Relaxed structures: Ca4LaB3O10

Hydrostatic pressure was applied to Ca4LaB3O10. The atoms and the lattice relaxed at each pressure.

Ca4LaB3O10 (Cm), relaxed in r2SCAN:
{"group": "Cm", "cell": {"a": 8.147, "b": 16.047, "c": 3.628, "beta": 101.4}, "sites": [["B", "2a", 0.2592, 0, 0.6258], ["B", "4b", 0.1875, 0.3041, 0.2445], ["Ca", "4b", 0.0003, 0.1144, 0.0023], ["Ca", "4b", 0.3716, 0.1814, 0.6641], ["La", "2a", 0.1471, 0.5, 0.3371], ["O", "2a", 0.3269, 0.5, 0.9204], ["O", "2a", 0.4321, 0, 0.7232], ["O", "4b", 0.0449, 0.3515, 0.2391], ["O", "4b", 0.1743, 0.0748, 0.5775], ["O", "4b", 0.1783, 0.2293, 0.057], ["O", "4b", 0.3402, 0.3313, 0.4435]]}

Ca4LaB3O10 (Cm), at 2.5 GPa, relaxed in r2SCAN:
{"group": "Cm", "cell": {"a": 8.088, "b": 15.916, "c": 3.601, "beta": 101.37}, "sites": [["B", "2a", 0.2599, 0, 0.6268], ["B", "4b", 0.1865, 0.3047, 0.2429], ["Ca", "4b", 0.0012, 0.1143, 0.0029], ["Ca", "4b", 0.3721, 0.1822, 0.6656], ["La", "2a", 0.1482, 0.5, 0.3403], ["O", "2a", 0.3293, 0.5, 0.9233], ["O", "2a", 0.4333, 0, 0.7282], ["O", "4b", 0.0432, 0.352, 0.2413], ["O", "4b", 0.1746, 0.0752, 0.5767], ["O", "4b", 0.1768, 0.2301, 0.0491], ["O", "4b", 0.3401, 0.3317, 0.4434]]}

Ca4LaB3O10 (Cm), at 2.5 GPa, relaxed in PBEsol:
{"group": "Cm", "cell": {"a": 8.048, "b": 15.837, "c": 3.582, "beta": 101.35}, "sites": [["B", "2a", 0.2607, 0, 0.6275], ["B", "4b", 0.1862, 0.305, 0.2426], ["Ca", "4b", 0.001, 0.1141, 0.0032], ["Ca", "4b", 0.372, 0.1824, 0.6652], ["La", "2a", 0.1482, 0.5, 0.3404], ["O", "2a", 0.3291, 0.5, 0.9232], ["O", "2a", 0.4355, 0, 0.7297], ["O", "4b", 0.0417, 0.3527, 0.2409], ["O", "4b", 0.1747, 0.0758, 0.5769], ["O", "4b", 0.1765, 0.2299, 0.0472], ["O", "4b", 0.341, 0.3322, 0.4447]]}

Ca4LaB3O10 (Cm), at 5 GPa, relaxed in r2SCAN:
{"group": "Cm", "cell": {"a": 8.033, "b": 15.797, "c": 3.576, "beta": 101.36}, "sites": [["B", "2a", 0.2606, 0, 0.6279], ["B", "4b", 0.1856, 0.3053, 0.2414], ["Ca", "4b", 0.002, 0.1143, 0.0035], ["Ca", "4b", 0.3725, 0.183, 0.6667], ["La", "2a", 0.1494, 0.5, 0.3435], ["O", "2a", 0.3316, 0.5, 0.9262], ["O", "2a", 0.4346, 0, 0.7326], ["O", "4b", 0.0415, 0.3525, 0.2431], ["O", "4b", 0.1749, 0.0756, 0.5762], ["O", "4b", 0.1753, 0.2309, 0.0421], ["O", "4b", 0.34, 0.3322, 0.4433]]}

Ca4LaB3O10 (Cm), at 5 GPa, relaxed in PBEsol:
{"group": "Cm", "cell": {"a": 7.991, "b": 15.715, "c": 3.559, "beta": 101.37}, "sites": [["B", "2a", 0.2616, 0, 0.6288], ["B", "4b", 0.1851, 0.3057, 0.2409], ["Ca", "4b", 0.0021, 0.1141, 0.004], ["Ca", "4b", 0.3725, 0.1834, 0.6667], ["La", "2a", 0.1496, 0.5, 0.3438], ["O", "2a", 0.3316, 0.5, 0.9265], ["O", "2a", 0.437, 0, 0.7343], ["O", "4b", 0.0398, 0.3533, 0.2429], ["O", "4b", 0.1747, 0.2309, 0.0391], ["O", "4b", 0.1751, 0.0762, 0.5766], ["O", "4b", 0.3408, 0.3327, 0.4444]]}

Ca4LaB3O10 (Cm), at 7.5 GPa, relaxed in r2SCAN:
{"group": "Cm", "cell": {"a": 7.983, "b": 15.689, "c": 3.554, "beta": 101.37}, "sites": [["B", "2a", 0.2614, 0, 0.629], ["B", "4b", 0.1846, 0.3059, 0.2399], ["Ca", "4b", 0.0029, 0.1143, 0.0041], ["Ca", "4b", 0.3728, 0.1838, 0.6679], ["La", "2a", 0.1506, 0.5, 0.3465], ["O", "2a", 0.3338, 0.5, 0.9291], ["O", "2a", 0.4358, 0, 0.7366], ["O", "4b", 0.0399, 0.3531, 0.2447], ["O", "4b", 0.1737, 0.2318, 0.0352], ["O", "4b", 0.1753, 0.076, 0.576], ["O", "4b", 0.3398, 0.3326, 0.443]]}

Ca4LaB3O10 (Cm), at 7.5 GPa, relaxed in PBEsol:
{"group": "Cm", "cell": {"a": 7.938, "b": 15.604, "c": 3.538, "beta": 101.4}, "sites": [["B", "2a", 0.2626, 0, 0.6301], ["B", "4b", 0.1839, 0.3064, 0.2393], ["Ca", "4b", 0.0031, 0.1141, 0.0047], ["Ca", "4b", 0.373, 0.1844, 0.6682], ["La", "2a", 0.1509, 0.5, 0.3469], ["O", "2a", 0.334, 0.5, 0.9297], ["O", "2a", 0.4385, 0, 0.7385], ["O", "4b", 0.0379, 0.3539, 0.2448], ["O", "4b", 0.1727, 0.2319, 0.0313], ["O", "4b", 0.1757, 0.0766, 0.5767], ["O", "4b", 0.3405, 0.3333, 0.4438]]}

Ca4LaB3O10 (Cm), at 10 GPa, relaxed in r2SCAN:
{"group": "Cm", "cell": {"a": 7.937, "b": 15.59, "c": 3.533, "beta": 101.38}, "sites": [["B", "2a", 0.2621, 0, 0.6301], ["B", "4b", 0.1837, 0.3065, 0.2385], ["Ca", "4b", 0.0037, 0.1144, 0.0047], ["Ca", "4b", 0.3732, 0.1845, 0.6687], ["La", "2a", 0.1517, 0.5, 0.3494], ["O", "2a", 0.3359, 0.5, 0.932], ["O", "2a", 0.437, 0, 0.7402], ["O", "4b", 0.0383, 0.3535, 0.2459], ["O", "4b", 0.1722, 0.2326, 0.0289], ["O", "4b", 0.1757, 0.0764, 0.576], ["O", "4b", 0.3396, 0.3331, 0.4427]]}

Ca4LaB3O10 (Cm), at 10 GPa, relaxed in PBEsol:
{"group": "Cm", "cell": {"a": 7.89, "b": 15.503, "c": 3.518, "beta": 101.44}, "sites": [["B", "2a", 0.2635, 0, 0.6314], ["B", "4b", 0.1828, 0.3071, 0.2377], ["Ca", "4b", 0.0042, 0.1141, 0.0055], ["Ca", "4b", 0.3734, 0.1852, 0.6693], ["La", "2a", 0.1523, 0.5, 0.3499], ["O", "2a", 0.3362, 0.5, 0.9328], ["O", "2a", 0.4399, 0, 0.7422], ["O", "4b", 0.0361, 0.3544, 0.2462], ["O", "4b", 0.1709, 0.2329, 0.0242], ["O", "4b", 0.1763, 0.077, 0.5769], ["O", "4b", 0.3403, 0.3338, 0.4434]]}
